Relaxed structures: La2ScAlO6

Hydrostatic pressure was applied to La2ScAlO6. The atoms and the lattice relaxed at each pressure.

La2ScAlO6 (P4/mmm), unstable to distortion according to a learned potential, relaxed in LDA (VASP):
{"group": "P4/mmm", "cell": {"a": 3.897, "c": 7.664}, "sites": [["Al", "1b", 0, 0, 0.5], ["La", "2h", 0.5, 0.5, 0.2578], ["O", "2e", 0, 0.5, 0.5], ["O", "2f", 0, 0.5, 0], ["O", "2g", 0, 0, 0.2651], ["Sc", "1a", 0, 0, 0]]}

La2ScAlO6 (P4/mmm), at 1.5 GPa, relaxed in LDA (VASP):
{"group": "P4/mmm", "cell": {"a": 3.887, "c": 7.646}, "sites": [["Al", "1b", 0, 0, 0.5], ["La", "2h", 0.5, 0.5, 0.2576], ["O", "2e", 0, 0.5, 0.5], ["O", "2f", 0, 0.5, 0], ["O", "2g", 0, 0, 0.265], ["Sc", "1a", 0, 0, 0]]}

La2ScAlO6 (P4/mmm), at 3 GPa, relaxed in LDA (VASP):
{"group": "P4/mmm", "cell": {"a": 3.878, "c": 7.629}, "sites": [["Al", "1b", 0, 0, 0.5], ["La", "2h", 0.5, 0.5, 0.2575], ["O", "2e", 0, 0.5, 0.5], ["O", "2f", 0, 0.5, 0], ["O", "2g", 0, 0, 0.265], ["Sc", "1a", 0, 0, 0]]}

La2ScAlO6 (P4/mmm), at 4.5 GPa, relaxed in LDA (VASP):
{"group": "P4/mmm", "cell": {"a": 3.869, "c": 7.611}, "sites": [["Al", "1b", 0, 0, 0.5], ["La", "2h", 0.5, 0.5, 0.2574], ["O", "2e", 0, 0.5, 0.5], ["O", "2f", 0, 0.5, 0], ["O", "2g", 0, 0, 0.2649], ["Sc", "1a", 0, 0, 0]]}
